Relaxed structures: In8Al15GeAs20Sb4

A second Ge atom was put on Al sites at different distances from the first, in Ge-doped In2Al4As5Sb. All runs used one cell of 48 atoms, in which the atoms and the lattice relaxed.

In8Al15GeAs20Sb4 (P3m1), spin-polarized, relaxed in r2SCAN:
{"group": "P3m1", "cell": {"a": 8.345, "c": 20.574}, "sites": [["Al", "1a", 0, 0, 0.0004], ["Al", "1a", 0, 0, 0.6637], ["Al", "1c", "2/3", "1/3", 0.8423], ["Al", "3d", 0.0003, 0.5002, 0.664], ["Al", "3d", 0.1665, 0.3329, 0.8428], ["Al", "3d", 0.5001, 0.0003, 0.9992], ["Al", "3d", 0.5002, 0.0005, 0.3321], ["As", "1a", 0, 0, 0.1201], ["As", "1a", 0, 0, 0.451], ["As", "1c", "2/3", "1/3", 0.2955], ["As", "1c", "2/3", "1/3", 0.6283], ["As", "1c", "2/3", "1/3", 0.9624], ["As", "3d", 0.1665, 0.3329, 0.9629], ["As", "3d", 0.1666, 0.3332, 0.6276], ["As", "3d", 0.1721, 0.3441, 0.2949], ["As", "3d", 0.5004, 0.0008, 0.1185], ["As", "3d", 0.5005, 0.001, 0.4513], ["Ge", "1a", 0, 0, 0.329], ["In", "1c", "2/3", "1/3", 0.1667], ["In", "1c", "2/3", "1/3", 0.4997], ["In", "3d", 0.1671, 0.3342, 0.4986], ["In", "3d", 0.1676, 0.3353, 0.1663], ["Sb", "1a", 0, 0, 0.7934], ["Sb", "3d", 0.0004, 0.5002, 0.7937]]}

In8Al15GeAs20Sb4 (P3m1), spin-polarized, relaxed in PBEsol:
{"group": "P3m1", "cell": {"a": 8.33, "c": 20.512}, "sites": [["Al", "1a", 0, 0, 0.6635], ["Al", "1a", 0, 0, 0.9999], ["Al", "1c", "2/3", "1/3", 0.8422], ["Al", "3d", 0.0005, 0.5002, 0.6637], ["Al", "3d", 0.1665, 0.3329, 0.8427], ["Al", "3d", 0.5001, 0.0002, 0.9989], ["Al", "3d", 0.5007, 0.0014, 0.3322], ["As", "1a", 0, 0, 0.1201], ["As", "1a", 0, 0, 0.4511], ["As", "1c", "2/3", "1/3", 0.2953], ["As", "1c", "2/3", "1/3", 0.6285], ["As", "1c", "2/3", "1/3", 0.9626], ["As", "3d", 0.1665, 0.3329, 0.9631], ["As", "3d", 0.1665, 0.333, 0.6274], ["As", "3d", 0.171, 0.342, 0.295], ["As", "3d", 0.5003, 0.0006, 0.1188], ["As", "3d", 0.5007, 0.0014, 0.4516], ["Ge", "1a", 0, 0, 0.3292], ["In", "1c", "2/3", "1/3", 0.1666], ["In", "1c", "2/3", "1/3", 0.5001], ["In", "3d", 0.1672, 0.3345, 0.4986], ["In", "3d", 0.1674, 0.3349, 0.1662], ["Sb", "1a", 0, 0, 0.7933], ["Sb", "3d", 0.0005, 0.5003, 0.7935]]}

In4Al7GeAs10Sb2 (Pm), close pair, relaxed in r2SCAN:
{"group": "Pm", "cell": {"a": 7.25, "b": 4.179, "c": 20.553, "beta": 90.12}, "sites": [["Al", "1a", 0.1662, 0, 0.8424], ["Al", "1a", 0.832, 0, 0.6639], ["Al", "1a", 0.8344, 0, 0.0002], ["Al", "1b", 0.3323, 0.5, 0.6639], ["Al", "1b", 0.3338, 0.5, 0.9988], ["Al", "1b", 0.3346, 0.5, 0.3329], ["Al", "1b", 0.6669, 0.5, 0.8429], ["As", "1a", 0.1648, 0, 0.628], ["As", "1a", 0.1666, 0, 0.9626], ["As", "1a", 0.1794, 0, 0.2954], ["As", "1a", 0.8313, 0, 0.451], ["As", "1a", 0.8363, 0, 0.12], ["As", "1b", 0.3308, 0.5, 0.4518], ["As", "1b", 0.334, 0.5, 0.1181], ["As", "1b", 0.6574, 0.5, 0.2947], ["As", "1b", 0.6655, 0.5, 0.6276], ["As", "1b", 0.6675, 0.5, 0.9632], ["Ge", "1a", 0.8335, 0, 0.3292], ["In", "1a", 0.165, 0, 0.499], ["In", "1a", 0.1712, 0, 0.1667], ["In", "1b", 0.6639, 0.5, 0.4985], ["In", "1b", 0.6662, 0.5, 0.1658], ["Sb", "1a", 0.8327, 0, 0.7937], ["Sb", "1b", 0.3336, 0.5, 0.7938]]}

In4Al7GeAs10Sb2 (Pm), close pair, relaxed in PBEsol:
{"group": "Pm", "cell": {"a": 7.233, "b": 4.17, "c": 20.498, "beta": 90.12}, "sites": [["Al", "1a", 0.1664, 0, 0.8422], ["Al", "1a", 0.8322, 0, 0.6637], ["Al", "1a", 0.8346, 0, 0.9996], ["Al", "1b", 0.3329, 0.5, 0.6637], ["Al", "1b", 0.3333, 0.5, 0.3333], ["Al", "1b", 0.3339, 0.5, 0.9984], ["Al", "1b", 0.6672, 0.5, 0.8429], ["As", "1a", 0.165, 0, 0.6281], ["As", "1a", 0.1668, 0, 0.9627], ["As", "1a", 0.176, 0, 0.2955], ["As", "1a", 0.8319, 0, 0.4511], ["As", "1a", 0.8366, 0, 0.12], ["As", "1b", 0.3306, 0.5, 0.4523], ["As", "1b", 0.334, 0.5, 0.1184], ["As", "1b", 0.6581, 0.5, 0.2946], ["As", "1b", 0.666, 0.5, 0.6274], ["As", "1b", 0.6677, 0.5, 0.9634], ["Ge", "1a", 0.8333, 0, 0.3296], ["In", "1a", 0.1653, 0, 0.4995], ["In", "1a", 0.1709, 0, 0.1665], ["In", "1b", 0.6641, 0.5, 0.4985], ["In", "1b", 0.6666, 0.5, 0.1654], ["Sb", "1a", 0.8328, 0, 0.7936], ["Sb", "1b", 0.334, 0.5, 0.7937]]}

In4Al7GeAs10Sb2 (P3m1), middle pair, relaxed in r2SCAN:
{"group": "P3m1", "cell": {"a": 8.362, "c": 20.581}, "sites": [["Al", "1a", 0, 0, 0.6647], ["Al", "1c", "2/3", "1/3", 0.8423], ["Al", "3d", 0.1678, 0.3356, 0.8421], ["Al", "3d", 0.5001, 0.0002, 0.6637], ["Al", "3d", 0.5003, 0.0007, 0.9996], ["Al", "3d", 0.5005, 0.001, 0.3323], ["As", "1a", 0, 0, 0.1204], ["As", "1a", 0, 0, 0.4515], ["As", "1c", "2/3", "1/3", 0.2957], ["As", "1c", "2/3", "1/3", 0.6278], ["As", "1c", "2/3", "1/3", 0.9625], ["As", "3d", 0.1664, 0.3328, 0.6279], ["As", "3d", 0.1718, 0.3437, 0.295], ["As", "3d", 0.1719, 0.3439, 0.962], ["As", "3d", 0.5003, 0.0006, 0.4515], ["As", "3d", 0.5006, 0.0011, 0.1188], ["Ge", "1a", 0, 0, 0.3299], ["Ge", "1a", 0, 0, 0.998], ["In", "1c", "2/3", "1/3", 0.167], ["In", "1c", "2/3", "1/3", 0.4993], ["In", "3d", 0.1671, 0.3342, 0.4989], ["In", "3d", 0.1681, 0.3361, 0.1665], ["Sb", "1a", 0, 0, 0.795], ["Sb", "3d", 0.5004, 0.0008, 0.7932]]}

In4Al7GeAs10Sb2 (P3m1), middle pair, relaxed in PBEsol:
{"group": "P3m1", "cell": {"a": 8.343, "c": 20.512}, "sites": [["Al", "1a", 0, 0, 0.6644], ["Al", "1c", "2/3", "1/3", 0.8422], ["Al", "3d", 0, 0.5, 0.6634], ["Al", "3d", 0.1677, 0.3354, 0.8421], ["Al", "3d", 0.5005, 0.001, 0.9994], ["Al", "3d", 0.5008, 0.0015, 0.3322], ["As", "1a", 0, 0, 0.1203], ["As", "1a", 0, 0, 0.4514], ["As", "1c", "2/3", "1/3", 0.2957], ["As", "1c", "2/3", "1/3", 0.628], ["As", "1c", "2/3", "1/3", 0.9626], ["As", "3d", 0.1664, 0.3327, 0.6277], ["As", "3d", 0.1711, 0.3422, 0.2952], ["As", "3d", 0.1713, 0.3426, 0.9623], ["As", "3d", 0.5004, 0.0008, 0.4517], ["As", "3d", 0.5006, 0.0011, 0.119], ["Ge", "1a", 0, 0, 0.3297], ["Ge", "1a", 0, 0, 0.9979], ["In", "1c", "2/3", "1/3", 0.1671], ["In", "1c", "2/3", "1/3", 0.4996], ["In", "3d", 0.1671, 0.3342, 0.4988], ["In", "3d", 0.168, 0.3359, 0.1665], ["Sb", "1a", 0, 0, 0.7947], ["Sb", "3d", 0.5004, 0.0007, 0.793]]}

In4Al7GeAs10Sb2 (Cm), far pair, relaxed in r2SCAN:
{"group": "Cm", "cell": {"a": 14.468, "b": 8.376, "c": 20.574, "beta": 90.09}, "sites": [["Al", "2a", 0.1668, 0, 0.9995], ["Al", "2a", 0.1669, 0.5, 0.335], ["Al", "2a", 0.1673, 0, 0.3367], ["Al", "2a", 0.1679, 0.5, 0.6682], ["Al", "2a", 0.3334, 0, 0.1574], ["Al", "2a", 0.3342, 0.5, 0.1582], ["Al", "4b", 0.0829, 0.2475, 0.1577], ["Al", "4b", 0.4159, 0.2501, 0.0004], ["Al", "4b", 0.4166, 0.2495, 0.6677], ["Al", "4b", 0.417, 0.2496, 0.3362], ["As", "2a", 0.1661, 0, 0.88], ["As", "2a", 0.1667, 0.5, 0.8812], ["As", "2a", 0.1673, 0.5, 0.5489], ["As", "2a", 0.1679, 0, 0.548], ["As", "2a", 0.3333, 0, 0.0371], ["As", "2a", 0.3336, 0.5, 0.3715], ["As", "2a", 0.334, 0, 0.3724], ["As", "2a", 0.3345, 0.5, 0.7044], ["As", "2a", 0.3361, 0, 0.7042], ["As", "2a", 0.3377, 0.5, 0.0383], ["As", "4b", 0.0808, 0.2412, 0.0378], ["As", "4b", 0.0815, 0.2597, 0.7057], ["As", "4b", 0.084, 0.2503, 0.3722], ["As", "4b", 0.4153, 0.2495, 0.8813], ["As", "4b", 0.4171, 0.2514, 0.5485], ["Ge", "2a", 0.1647, 0, 0.6698], ["Ge", "2a", 0.1659, 0.5, 0.0029], ["In", "2a", 0.333, 0, 0.8329], ["In", "2a", 0.3333, 0.5, 0.5002], ["In", "2a", 0.3337, 0.5, 0.8333], ["In", "2a", 0.3354, 0, 0.5013], ["In", "4b", 0.082, 0.2511, 0.8343], ["In", "4b", 0.0838, 0.2509, 0.5012], ["Sb", "2a", 0.1661, 0.5, 0.2047], ["Sb", "2a", 0.1672, 0, 0.207], ["Sb", "4b", 0.4165, 0.2494, 0.2066]]}

In4Al7GeAs10Sb2 (Cm), far pair, relaxed in PBEsol:
{"group": "Cm", "cell": {"a": 14.449, "b": 8.349, "c": 20.515, "beta": 90.06}, "sites": [["Al", "2a", 0.1666, 0.5, 0.3355], ["Al", "2a", 0.1669, 0, 0.9998], ["Al", "2a", 0.1669, 0, 0.3369], ["Al", "2a", 0.1679, 0.5, 0.6684], ["Al", "2a", 0.3331, 0, 0.1575], ["Al", "2a", 0.3344, 0.5, 0.1585], ["Al", "4b", 0.083, 0.2483, 0.1577], ["Al", "4b", 0.416, 0.2492, 0.0006], ["Al", "4b", 0.4166, 0.2506, 0.6677], ["Al", "4b", 0.4169, 0.2494, 0.3366], ["As", "2a", 0.166, 0.5, 0.8805], ["As", "2a", 0.1666, 0, 0.8799], ["As", "2a", 0.1674, 0.5, 0.5488], ["As", "2a", 0.1679, 0, 0.5479], ["As", "2a", 0.3329, 0, 0.0371], ["As", "2a", 0.3334, 0.5, 0.3714], ["As", "2a", 0.3335, 0, 0.3727], ["As", "2a", 0.3341, 0.5, 0.7046], ["As", "2a", 0.3363, 0, 0.7039], ["As", "2a", 0.3382, 0.5, 0.0383], ["As", "4b", 0.0811, 0.2439, 0.0373], ["As", "4b", 0.0818, 0.2572, 0.7056], ["As", "4b", 0.0837, 0.2501, 0.3723], ["As", "4b", 0.4152, 0.2495, 0.881], ["As", "4b", 0.417, 0.2519, 0.5482], ["Ge", "2a", 0.1656, 0, 0.6696], ["Ge", "2a", 0.1672, 0.5, 0.0025], ["In", "2a", 0.333, 0.5, 0.4998], ["In", "2a", 0.3332, 0, 0.8326], ["In", "2a", 0.3332, 0.5, 0.8334], ["In", "2a", 0.3355, 0, 0.5015], ["In", "4b", 0.0817, 0.2499, 0.8343], ["In", "4b", 0.0837, 0.251, 0.5012], ["Sb", "2a", 0.1665, 0.5, 0.2052], ["Sb", "2a", 0.167, 0, 0.2071], ["Sb", "4b", 0.4167, 0.249, 0.2068]]}
